Tetragonal Fe12Pt3Pd from first principles

The starting structure is that of Fe3Pt (Pm-3m), with 1/4 of the Pt replaced by Pd in one ordered arrangement.

The geometry is from PBEsol (420 eV cutoff) under symmetry constraints. Single-point runs followed with r2SCAN. Values from the machine-learned potential MACE-MPA-0 follow a separate relaxation.

Computing times, on virtual CPUs of a shared Intel Xeon (Granite Rapids) server
Method | k-points | One run
PBEsol | 6×6×6 | 2.7 min on 4 CPUs
r2SCAN | 6×6×6 | 5.4 min on 2 CPUs
MACE-MPA-0 | n/a | under 1 s on 1 CPU
One run is the wall time to compute the 16-atom cell from scratch, at fixed geometry with those k-points, plus any analysis of its bands, orbitals and charges, which differs between methods.

The density of states is a broadened average over interpolated bands, and can be 20% or more from the value at the Fermi level itself. The spins were started parallel, and another order may lie lower. The k-mesh alone can make changes of about 3% in the density of states, so its trend here is hardly resolved.

data_Fe12Pt3Pd
_symmetry_space_group_name_H-M 'I4/mmm'
_symmetry_Int_Tables_number 139
_cell_length_a 5.179
_cell_length_b 5.179
_cell_length_c 14.736
_cell_angle_alpha 90
_cell_angle_beta 90
_cell_angle_gamma 90
loop_
_atom_site_label
_atom_site_fract_x
_atom_site_fract_y
_atom_site_fract_z
Fe1 0.2499 0.2499 0.125
Fe2 0 0.5 0.25
Fe3 0 0.5 0
Pd1 0 0 0.5
Pt1 0 0 0.2507
Pt2 0 0 0

At 0 K, MACE-MPA-0 finds no imaginary vibration in a supercell of 64 atoms.

Property | PBEsol | MACE-MPA-0 | r2SCAN
Formation energy (eV/atom) | 0.000 | −0.040 | n/a
Spin moment per atom (μB) | 2.01 | n/a | 2.27
Volume per atom (Å³) | 12.35 | 13.06 | n/a
Bulk modulus (GPa) | n/a | 160 | n/a
Density of states within 0.4 eV of E_F (states/eV per atom) | 1.18 | n/a | 0.85

It has no band gap in PBEsol, and the states at the Fermi level are mainly Fe d.